Relaxed structures: Zr2NbSi2

One point defect at a time was put into Zr2NbSi2: Zr vacancy; Nb-on-Zr antisite; H interstitial. The perfect cell has 30 atoms. Its lattice was held, and the atoms relaxed.

Zr2NbSi2 (P4/mbm), relaxed in r2SCAN+D3(BJ)-ATM:
{"group": "P4/mbm", "cell": {"a": 6.862, "c": 3.734}, "sites": [["Nb", "2b", 0, 0, 0.5], ["Si", "4h", 0.1243, 0.3757, 0.5], ["Zr", "4g", 0.1756, 0.6756, 0]]}

A neutral Zr vacancy in Zr2NbSi2 (P4/mbm), 30-atom cell, relaxed in r2SCAN:
{"group": "Amm2", "cell": {"a": 11.248, "b": 9.733, "c": 9.733}, "sites": [["Nb", "4e", 0.5, 0.2494, 0.2501], ["Nb", "8f", 0.1647, 0.2496, 0.7518], ["Si", "2b", 0.5, 0, 0.1244], ["Si", "2b", 0.5, 0, 0.8764], ["Si", "4c", 0.1588, 0, 0.8677], ["Si", "4c", 0.1669, 0, 0.1227], ["Si", "4e", 0.5, 0.1249, 0.5004], ["Si", "8f", 0.1656, 0.1236, 0.5021], ["Zr", "2a", 0, 0, 0.3248], ["Zr", "4c", 0.3332, 0, 0.6764], ["Zr", "4c", 0.3334, 0, 0.3251], ["Zr", "4d", 0, 0.1761, 0.0007], ["Zr", "8f", 0.3317, 0.1755, 0.9993]]}

A neutral Zr vacancy in Zr2NbSi2 (P4/mbm), 30-atom cell, relaxed in PBEsol:
{"group": "Amm2", "cell": {"a": 11.121, "b": 9.669, "c": 9.669}, "sites": [["Nb", "4e", 0.5, 0.2494, 0.25], ["Nb", "8f", 0.1647, 0.2496, 0.252], ["Si", "2b", 0.5, 0, 0.1251], ["Si", "2b", 0.5, 0, 0.8759], ["Si", "4c", 0.1566, 0, 0.8655], ["Si", "4c", 0.1669, 0, 0.1227], ["Si", "4e", 0.5, 0.1255, 0.5005], ["Si", "8f", 0.1651, 0.1239, 0.5031], ["Zr", "2a", 0, 0, 0.3242], ["Zr", "4c", 0.3327, 0, 0.3253], ["Zr", "4c", 0.3331, 0, 0.6764], ["Zr", "4d", 0, 0.1763, 0.001], ["Zr", "8f", 0.3316, 0.1754, 0.999]]}

A neutral Zr vacancy in Zr2NbSi2 (P4/mbm), 30-atom cell, relaxed in r2SCAN+D3(BJ)-ATM:
{"group": "Amm2", "cell": {"a": 11.202, "b": 9.705, "c": 9.705}, "sites": [["Nb", "4e", 0.5, 0.2493, 0.25], ["Nb", "8f", 0.1645, 0.2497, 0.7519], ["Si", "2b", 0.5, 0, 0.1243], ["Si", "2b", 0.5, 0, 0.8765], ["Si", "4c", 0.1583, 0, 0.8675], ["Si", "4c", 0.1668, 0, 0.1225], ["Si", "4e", 0.5, 0.1249, 0.5004], ["Si", "8f", 0.1655, 0.1234, 0.5023], ["Zr", "2a", 0, 0, 0.3249], ["Zr", "4c", 0.3331, 0, 0.6765], ["Zr", "4c", 0.3333, 0, 0.325], ["Zr", "4d", 0, 0.1763, 0.0008], ["Zr", "8f", 0.3316, 0.1755, 0.9992]]}

A neutral Nb-on-Zr antisite in Zr2NbSi2 (P4/mbm), 30-atom cell, relaxed in r2SCAN:
{"group": "Amm2", "cell": {"a": 11.248, "b": 9.733, "c": 9.733}, "sites": [["Nb", "2a", 0, 0, 0.6743], ["Nb", "4e", 0.5, 0.2497, 0.2501], ["Nb", "8f", 0.1631, 0.2493, 0.7501], ["Si", "2b", 0.5, 0, 0.1245], ["Si", "2b", 0.5, 0, 0.8752], ["Si", "4c", 0.1631, 0, 0.8728], ["Si", "4c", 0.1659, 0, 0.1241], ["Si", "4e", 0.5, 0.1249, 0.5003], ["Si", "8f", 0.1649, 0.1239, 0.5017], ["Zr", "2a", 0, 0, 0.326], ["Zr", "4c", 0.3322, 0, 0.3251], ["Zr", "4c", 0.3324, 0, 0.6756], ["Zr", "4d", 0, 0.1755, 0.9995], ["Zr", "8f", 0.3317, 0.1754, 0.9993]]}

A neutral Nb-on-Zr antisite in Zr2NbSi2 (P4/mbm), 30-atom cell, relaxed in PBEsol:
{"group": "Amm2", "cell": {"a": 11.121, "b": 9.669, "c": 9.669}, "sites": [["Nb", "2a", 0, 0, 0.674], ["Nb", "4e", 0.5, 0.2497, 0.2501], ["Nb", "8f", 0.1633, 0.2495, 0.7501], ["Si", "2b", 0.5, 0, 0.125], ["Si", "2b", 0.5, 0, 0.8747], ["Si", "4c", 0.1632, 0, 0.8724], ["Si", "4c", 0.166, 0, 0.1246], ["Si", "4e", 0.5, 0.1254, 0.5004], ["Si", "8f", 0.165, 0.1244, 0.5017], ["Zr", "2a", 0, 0, 0.326], ["Zr", "4c", 0.3323, 0, 0.3253], ["Zr", "4c", 0.3324, 0, 0.6755], ["Zr", "4d", 0, 0.1753, 0.9996], ["Zr", "8f", 0.3318, 0.1752, 0.9993]]}

A neutral Nb-on-Zr antisite in Zr2NbSi2 (P4/mbm), 30-atom cell, relaxed in r2SCAN+D3(BJ)-ATM:
{"group": "Amm2", "cell": {"a": 11.202, "b": 9.705, "c": 9.705}, "sites": [["Nb", "2a", 0, 0, 0.6744], ["Nb", "4e", 0.5, 0.2497, 0.2501], ["Nb", "8f", 0.1632, 0.2493, 0.7501], ["Si", "2b", 0.5, 0, 0.1244], ["Si", "2b", 0.5, 0, 0.8753], ["Si", "4c", 0.1632, 0, 0.873], ["Si", "4c", 0.1659, 0, 0.124], ["Si", "4e", 0.5, 0.1249, 0.5003], ["Si", "8f", 0.165, 0.1238, 0.5017], ["Zr", "2a", 0, 0, 0.326], ["Zr", "4c", 0.3323, 0, 0.325], ["Zr", "4c", 0.3324, 0, 0.6757], ["Zr", "4d", 0, 0.1756, 0.9996], ["Zr", "8f", 0.3317, 0.1755, 0.9993]]}

A neutral H interstitial in Zr2NbSi2 (P4/mbm), 30-atom cell, relaxed in r2SCAN:
31
Lattice="6.8821 0 0 0 6.8821 0 0 0 11.2477" pbc="T T T"
Zr 5.686 2.235 0
Nb 3.452 3.444 1.836
Nb 0.01 0.006 1.885
Si 4.313 0.855 1.874
Si 0.87 2.586 1.873
Si 6.052 4.313 1.856
Si 2.59 6.029 1.869
Zr 2.235 1.192 3.749
Zr 5.687 2.246 3.749
H 3.905 3.578 3.749
Zr 1.199 4.661 3.749
Zr 4.658 5.671 3.749
Nb 0.01 0.006 5.614
Si 4.313 0.855 5.625
Si 0.87 2.586 5.625
Si 6.052 4.313 5.643
Si 2.59 6.029 5.63
Nb 3.452 3.444 5.663
Zr 2.245 1.21 7.5
Zr 5.686 2.235 7.499
Zr 1.22 4.65 7.503
Zr 4.657 5.68 7.501
Nb 0.011 0.003 9.373
Si 4.309 0.861 9.373
Si 0.867 2.585 9.373
Nb 3.451 3.443 9.373
Si 6.034 4.3 9.373
Si 2.595 6.029 9.373
Zr 2.245 1.21 11.246
Zr 1.22 4.65 11.243
Zr 4.657 5.68 11.245

A neutral H interstitial in Zr2NbSi2 (P4/mbm), 30-atom cell, relaxed in PBEsol:
31
Lattice="6.8371 0 0 0 6.8371 0 0 0 11.1206" pbc="T T T"
Nb 3.428 3.421 1.808
Si 6.007 4.287 1.835
Si 2.57 5.986 1.847
Nb 0.01 0.006 1.861
Si 4.288 0.854 1.852
Si 0.867 2.565 1.851
Zr 2.223 1.185 3.707
Zr 5.651 2.232 3.707
H 3.882 3.556 3.707
Zr 1.192 4.628 3.707
Zr 4.627 5.636 3.707
Nb 0.01 0.006 5.552
Si 4.288 0.854 5.562
Si 0.867 2.565 5.563
Nb 3.428 3.421 5.606
Si 6.007 4.287 5.579
Si 2.57 5.986 5.567
Zr 2.231 1.201 7.416
Zr 5.65 2.222 7.415
Zr 1.21 4.619 7.419
Zr 4.627 5.644 7.417
Nb 0.01 0.002 9.267
Si 4.284 0.86 9.267
Si 0.864 2.565 9.267
Nb 3.428 3.421 9.267
Si 5.991 4.274 9.267
Si 2.575 5.986 9.267
Zr 2.231 1.201 11.119
Zr 5.65 2.222 11.119
Zr 1.21 4.619 11.115
Zr 4.627 5.644 11.117

A neutral H interstitial in Zr2NbSi2 (P4/mbm), 30-atom cell, relaxed in r2SCAN+D3(BJ)-ATM:
31
Lattice="6.8622 0 0 0 6.8622 0 0 0 11.202" pbc="T T T"
Zr 5.67 2.228 0
Nb 3.442 3.434 1.826
Si 6.035 4.299 1.849
Nb 0.01 0.006 1.877
Si 4.3 0.853 1.866
Si 0.867 2.579 1.866
Si 2.583 6.012 1.861
Zr 2.229 1.19 3.734
Zr 5.671 2.239 3.734
H 3.892 3.566 3.734
Zr 1.197 4.647 3.734
Zr 4.646 5.654 3.734
Nb 0.01 0.006 5.591
Si 4.3 0.853 5.602
Si 0.867 2.579 5.602
Nb 3.442 3.434 5.642
Si 6.035 4.299 5.619
Si 2.583 6.012 5.607
Zr 2.238 1.207 7.469
Zr 5.67 2.228 7.468
Zr 1.216 4.638 7.473
Zr 4.645 5.663 7.47
Nb 0.011 0.003 9.335
Si 4.296 0.859 9.335
Si 0.864 2.579 9.335
Nb 3.441 3.433 9.335
Si 6.017 4.287 9.335
Si 2.588 6.012 9.335
Zr 2.238 1.207 11.201
Zr 1.216 4.638 11.197
Zr 4.645 5.663 11.2
